Relaxed structures: InGa2P2As

A uniaxial stress strained InGa2P2As along [100]. Positive strain is tensile. Indices refer to the conventional cell of the ordered crystal (Imm2). On the tetragonal axes of the simpler crystal in which P and As aren't told apart, [100] is of the type <100>. The atoms and the rest of the lattice relaxed, so that the only stress is the imposed one.

InGa2P2As (Imm2), relaxed in PBE (CP2K):
{"group": "Imm2", "cell": {"a": 4.043, "b": 4.063, "c": 17.348}, "sites": [["As", "2b", 0, 0.5, 0.2593], ["Ga", "2a", 0, 0, 0.3416], ["Ga", "2a", 0, 0, 0.9955], ["In", "2a", 0, 0, 0.6625], ["P", "2b", 0, 0.5, 0.5723], ["P", "2b", 0, 0.5, 0.9189]]}

InGa2P2As (Imm2), -2.4% uniaxial strain along [100], relaxed in PBEsol (VASP):
{"group": "Imm2", "cell": {"a": 3.884, "b": 3.999, "c": 17.241}, "sites": [["As", "2b", 0, 0.5, 0.26], ["Ga", "2a", 0, 0, 0.3408], ["Ga", "2a", 0, 0, 0.9952], ["In", "2a", 0, 0, 0.6619], ["P", "2b", 0, 0.5, 0.5729], ["P", "2b", 0, 0.5, 0.9192]]}

InGa2P2As (Imm2), -2.4% uniaxial strain along [100], relaxed in PBE (CP2K):
{"group": "Imm2", "cell": {"a": 3.946, "b": 4.065, "c": 17.527}, "sites": [["As", "2b", 0, 0.5, 0.2599], ["Ga", "2a", 0, 0, 0.3412], ["Ga", "2a", 0, 0, 0.9951], ["In", "2a", 0, 0, 0.6618], ["P", "2b", 0, 0.5, 0.5728], ["P", "2b", 0, 0.5, 0.9193]]}

InGa2P2As (Imm2), -1.2% uniaxial strain along [100], relaxed in PBEsol (VASP):
{"group": "Imm2", "cell": {"a": 3.932, "b": 3.997, "c": 17.149}, "sites": [["As", "2b", 0, 0.5, 0.2596], ["Ga", "2a", 0, 0, 0.3411], ["Ga", "2a", 0, 0, 0.9955], ["In", "2a", 0, 0, 0.6622], ["P", "2b", 0, 0.5, 0.5726], ["P", "2b", 0, 0.5, 0.919]]}

InGa2P2As (Imm2), -1.2% uniaxial strain along [100], relaxed in PBE (CP2K):
{"group": "Imm2", "cell": {"a": 3.995, "b": 4.064, "c": 17.439}, "sites": [["As", "2b", 0, 0.5, 0.2596], ["Ga", "2a", 0, 0, 0.3414], ["Ga", "2a", 0, 0, 0.9953], ["In", "2a", 0, 0, 0.6621], ["P", "2b", 0, 0.5, 0.5725], ["P", "2b", 0, 0.5, 0.9191]]}

InGa2P2As (Imm2), +1.2% uniaxial strain along [100], relaxed in PBEsol (VASP):
{"group": "Imm2", "cell": {"a": 3.995, "b": 4.027, "c": 16.958}, "sites": [["As", "2b", 0, 0.5, 0.241], ["Ga", "2a", 0, 0, 0.004], ["Ga", "2a", 0, 0, 0.6583], ["In", "2a", 0, 0, 0.3372], ["P", "2b", 0, 0.5, 0.5815], ["P", "2b", 0, 0.5, 0.9281]]}

InGa2P2As (Imm2), +1.2% uniaxial strain along [100], relaxed in PBE (CP2K):
{"group": "Imm2", "cell": {"a": 4.062, "b": 4.092, "c": 17.256}, "sites": [["As", "2b", 0, 0.5, 0.241], ["Ga", "2a", 0, 0, 0.0043], ["Ga", "2a", 0, 0, 0.6582], ["In", "2a", 0, 0, 0.3372], ["P", "2b", 0, 0.5, 0.5813], ["P", "2b", 0, 0.5, 0.928]]}

InGa2P2As (Imm2), +2.4% uniaxial strain along [100], relaxed in PBEsol (VASP):
{"group": "Imm2", "cell": {"a": 3.995, "b": 4.075, "c": 16.86}, "sites": [["As", "2b", 0, 0.5, 0.2413], ["Ga", "2a", 0, 0, 0.0038], ["Ga", "2a", 0, 0, 0.658], ["In", "2a", 0, 0, 0.3368], ["P", "2b", 0, 0.5, 0.5817], ["P", "2b", 0, 0.5, 0.9284]]}

InGa2P2As (Imm2), +2.4% uniaxial strain along [100], relaxed in PBE (CP2K):
{"group": "Imm2", "cell": {"a": 4.062, "b": 4.14, "c": 17.162}, "sites": [["As", "2b", 0, 0.5, 0.2413], ["Ga", "2a", 0, 0, 0.0041], ["Ga", "2a", 0, 0, 0.658], ["In", "2a", 0, 0, 0.3369], ["P", "2b", 0, 0.5, 0.5815], ["P", "2b", 0, 0.5, 0.9282]]}

InGa2P2As (Imm2), +2.4% uniaxial strain along [100], other dimensions held, relaxed in PBEsol (VASP):
{"group": "Imm2", "cell": {"a": 3.996, "b": 4.075, "c": 17.055}, "sites": [["As", "2b", 0, 0.5, 0.2414], ["Ga", "2a", 0, 0, 0.0038], ["Ga", "2a", 0, 0, 0.6581], ["In", "2a", 0, 0, 0.3368], ["P", "2b", 0, 0.5, 0.5817], ["P", "2b", 0, 0.5, 0.9282]]}

InGa2P2As (Imm2), +2.4% uniaxial strain along [100], other dimensions held, relaxed in PBE (CP2K):
{"group": "Imm2", "cell": {"a": 4.063, "b": 4.14, "c": 17.347}, "sites": [["As", "2b", 0, 0.5, 0.2413], ["Ga", "2a", 0, 0, 0.0041], ["Ga", "2a", 0, 0, 0.658], ["In", "2a", 0, 0, 0.3369], ["P", "2b", 0, 0.5, 0.5815], ["P", "2b", 0, 0.5, 0.9281]]}
